Crystal record: Sr2Pt2SiGe5 (Amm2)

Sr2Pt2SiGe5 was built from SrPdSi3 (I4mm) by replacing 83.3% of the Si by Ge in an ordered pattern, then replacing Pd by Pt.

Structure relaxed by r2SCAN in the program VASP. Relaxed separately: the machine-learned potential MACE-MPA-0.

Computing times, on virtual CPUs of a shared Intel Xeon server
Method | k-points | One run
r2SCAN (VASP) | 6×6×5 | not given
r2SCAN (GPAW) | 6×6×5 | 2.7 min on 8 CPUs
rMS-RPBEl (VASP) | 6×6×5 | not given
MACE-MPA-0 | n/a | under 1 s on 1 CPU
One run is the wall time to compute the 10-atom cell from scratch, at fixed geometry with those k-points, plus any analysis of its bands, orbitals and charges, which differs between methods.

The density of states is a broadened average over interpolated bands, and can be 20% or more from the value at the Fermi level itself.

data_Sr2Pt2SiGe5
_symmetry_space_group_name_H-M 'Amm2'
_symmetry_Int_Tables_number 38
_cell_length_a 6.333
_cell_length_b 6.382
_cell_length_c 10.006
_cell_angle_alpha 90
_cell_angle_beta 90
_cell_angle_gamma 90
loop_
_atom_site_label
_atom_site_fract_x
_atom_site_fract_y
_atom_site_fract_z
Si1 0 0 0.4001
Ge1 0.5 0 0.8989
Ge2 0.2439 0.2458 0.2551
Sr1 0 0 0.9982
Sr2 0.5 0 0.5018
Pt1 0.5 0 0.1457
Pt2 0 0 0.6374

Property | Method and value
Formation energy (eV/atom) | r2SCAN gives −0.664, MACE-MPA-0 gives −0.630
Volume per atom (Å³) | r2SCAN gives 20.22, MACE-MPA-0 gives 20.72
Bulk modulus (GPa) | MACE-MPA-0 gives 74
Density of states at E_F (states/eV per atom) | r2SCAN gives 0.31

It has no band gap in r2SCAN, and the states at the Fermi level are mainly Ge p and Pt d.

At 0 K, MACE-MPA-0 finds no imaginary vibration in a supercell of 80 atoms.